Orthorhombic PdPtCd4Zn2 from first principles

PdPtCd4Zn2 was built from PtCd2Zn (Pmm2; itself made from AuCd by substitution) by making a 1 + 1 superlattice of Pt and Pd (001) planes (on the ordered crystal's own axes).

Structure relaxed by PBE in a DFT program. Relaxed separately: the machine-learned potential PET-MAD-S 1.6 and r2SCAN.

Computing times, on virtual CPUs of a shared Intel Xeon (Granite Rapids) server
Method | k-points | One run
PBE | 13×8×4 | 3 min on 2 CPUs
r2SCAN | 13×8×4 | 1.8 min on 2 CPUs
PET-MAD-S 1.6 | n/a | under 1 s on 1 CPU
One run is the wall time to compute the 8-atom cell from scratch, at fixed geometry with those k-points, plus any analysis of its bands, orbitals and charges, which differs between methods.

The density of states is a broadened average over interpolated bands, and can be 20% or more from the value at the Fermi level itself. The k-mesh alone can make changes of about 3% in the density of states, so its trend here is hardly resolved.

The crystal is orthorhombic (Pmm2). Its primitive cell in fractional coordinates:
a, b, c = 3.047, 4.629, 10.153 Å; α, β, γ = 90°, 90°, 90°
Zn 0.5 0 0.4253
Zn 0.5 0 0.9257
Cd 0 0.5 0.3345
Cd 0 0.5 0.8382
Cd 0 0 0.1606
Cd 0 0 0.662
Pd 0.5 0.5 0.0781
Pt 0.5 0.5 0.5757

Property | PBE | PET-MAD-S 1.6 | r2SCAN
Formation energy (eV/atom) | −0.197 | −0.224 | −0.223
Volume per atom (Å³) | 17.90 | 17.30 | 17.26
Bulk modulus (GPa) | n/a | 95 | n/a
Density of states within 0.4 eV of E_F (states/eV per atom) | 0.34 | n/a | 0.31

It has no band gap in PBE.

At 0 K, PET-MAD-S 1.6 finds a vibration that is very soft or unstable.